Relaxed structures: W2CrSe4Te2

In W2CrSe4Te2, every Cr atom was replaced by Ti, V or Mn. Each began in the structure of W2CrSe4Te2, and the atoms and the lattice relaxed within its symmetry.

W2CrSe4Te2 (P3m1), not the ground state, relaxed in vdW-DF3-opt2 (Quantum ESPRESSO) (doubtful):
{"group": "P3m1", "cell": {"a": 3.349, "c": 20.605}, "sites": [["Cr", "1a", 0, 0, 0.9991], ["Se", "1a", 0, 0, 0.5908], ["Se", "1a", 0, 0, 0.7525], ["Se", "1b", "1/3", "2/3", 0.2758], ["Se", "1b", "1/3", "2/3", 0.4375], ["Te", "1b", "1/3", "2/3", 0.0842], ["Te", "1b", "1/3", "2/3", 0.9141], ["W", "1a", 0, 0, 0.3567], ["W", "1b", "1/3", "2/3", 0.6716]]}

W2CrSe4Te2 (P3m1), not the ground state, relaxed in optB88-vdW (VASP) (doubtful):
{"group": "P3m1", "cell": {"a": 3.38, "c": 20.8}, "sites": [["Cr", "1a", 0, 0, 0.0002], ["Se", "1a", 0, 0, 0.5912], ["Se", "1a", 0, 0, 0.7518], ["Se", "1b", "1/3", "2/3", 0.2754], ["Se", "1b", "1/3", "2/3", 0.4359], ["Te", "1b", "1/3", "2/3", 0.0841], ["Te", "1b", "1/3", "2/3", 0.9163], ["W", "1a", 0, 0, 0.3556], ["W", "1b", "1/3", "2/3", 0.6715]]}

W2CrSe4Te2 (P3m1), not the ground state, relaxed in LDA (SIESTA) (doubtful):
{"group": "P3m1", "cell": {"a": 3.316, "c": 20.285}, "sites": [["Cr", "1a", 0, 0, 0.9981], ["Se", "1a", 0, 0, 0.5894], ["Se", "1a", 0, 0, 0.7545], ["Se", "1b", "1/3", "2/3", 0.2748], ["Se", "1b", "1/3", "2/3", 0.4399], ["Te", "1b", "1/3", "2/3", 0.0839], ["Te", "1b", "1/3", "2/3", 0.9124], ["W", "1a", 0, 0, 0.3574], ["W", "1b", "1/3", "2/3", 0.6719]]}

W2TiSe4Te2 (P3m1), relaxed in vdW-DF3-opt2 (Quantum ESPRESSO):
{"group": "P3m1", "cell": {"a": 3.375, "c": 20.875}, "sites": [["Se", "1a", 0, 0, 0.5893], ["Se", "1a", 0, 0, 0.7481], ["Se", "1b", "1/3", "2/3", 0.2796], ["Se", "1b", "1/3", "2/3", 0.4383], ["Te", "1b", "1/3", "2/3", 0.0931], ["Te", "1b", "1/3", "2/3", 0.9066], ["Ti", "1a", 0, 0, 0.9997], ["W", "1a", 0, 0, 0.3589], ["W", "1b", "1/3", "2/3", 0.6687]]}

W2MnSe4Te2 (P3m1), spin-polarized, not the ground state, relaxed in rVV10 (our DFT code):
{"group": "P3m1", "cell": {"a": 3.421, "c": 20.623}, "sites": [["Mn", "1a", 0, 0, 0.0011], ["Se", "1a", 0, 0, 0.5902], ["Se", "1a", 0, 0, 0.7524], ["Se", "1b", "1/3", "2/3", 0.2737], ["Se", "1b", "1/3", "2/3", 0.4359], ["Te", "1b", "1/3", "2/3", 0.0862], ["Te", "1b", "1/3", "2/3", 0.9165], ["W", "1a", 0, 0, 0.3548], ["W", "1b", "1/3", "2/3", 0.6713]]}

W2MnSe4Te2 (P3m1), spin-polarized, not the ground state, relaxed in optB88-vdW (VASP):
{"group": "P3m1", "cell": {"a": 3.39, "c": 20.727}, "sites": [["Mn", "1a", 0, 0, 0.0005], ["Se", "1a", 0, 0, 0.5913], ["Se", "1a", 0, 0, 0.7521], ["Se", "1b", "1/3", "2/3", 0.2748], ["Se", "1b", "1/3", "2/3", 0.4355], ["Te", "1b", "1/3", "2/3", 0.0838], ["Te", "1b", "1/3", "2/3", 0.9174], ["W", "1a", 0, 0, 0.3551], ["W", "1b", "1/3", "2/3", 0.6717]]}

W2MnSe4Te2 (P3m1), spin-polarized, not the ground state, relaxed in LDA (SIESTA) (doubtful):
{"group": "P3m1", "cell": {"a": 3.318, "c": 20.166}, "sites": [["Mn", "1a", 0, 0, 0.9987], ["Se", "1a", 0, 0, 0.5895], ["Se", "1a", 0, 0, 0.7555], ["Se", "1b", "1/3", "2/3", 0.2731], ["Se", "1b", "1/3", "2/3", 0.4391], ["Te", "1b", "1/3", "2/3", 0.0831], ["Te", "1b", "1/3", "2/3", 0.9145], ["W", "1a", 0, 0, 0.3561], ["W", "1b", "1/3", "2/3", 0.6725]]}

W2TiSe4Te2 (P3m1), held on the lattice of W2CrSe4Te2, relaxed in r2SCAN+rVV10 (our DFT code):
{"group": "P3m1", "cell": {"a": 3.346, "c": 20.762}, "sites": [["Se", "1a", 0, 0, 0.5894], ["Se", "1a", 0, 0, 0.7481], ["Se", "1b", "1/3", "2/3", 0.279], ["Se", "1b", "1/3", "2/3", 0.4377], ["Te", "1b", "1/3", "2/3", 0.0933], ["Te", "1b", "1/3", "2/3", 0.9075], ["Ti", "1a", 0, 0, 0.0002], ["W", "1a", 0, 0, 0.3583], ["W", "1b", "1/3", "2/3", 0.6687]]}

W2TiSe4Te2 (P3m1), held on the lattice of W2CrSe4Te2, relaxed in rVV10 (our DFT code):
{"group": "P3m1", "cell": {"a": 3.401, "c": 20.728}, "sites": [["Se", "1a", 0, 0, 0.5875], ["Se", "1a", 0, 0, 0.7492], ["Se", "1b", "1/3", "2/3", 0.2767], ["Se", "1b", "1/3", "2/3", 0.4384], ["Te", "1b", "1/3", "2/3", 0.0962], ["Te", "1b", "1/3", "2/3", 0.9071], ["Ti", "1a", 0, 0, 0.0014], ["W", "1a", 0, 0, 0.3575], ["W", "1b", "1/3", "2/3", 0.6683]]}
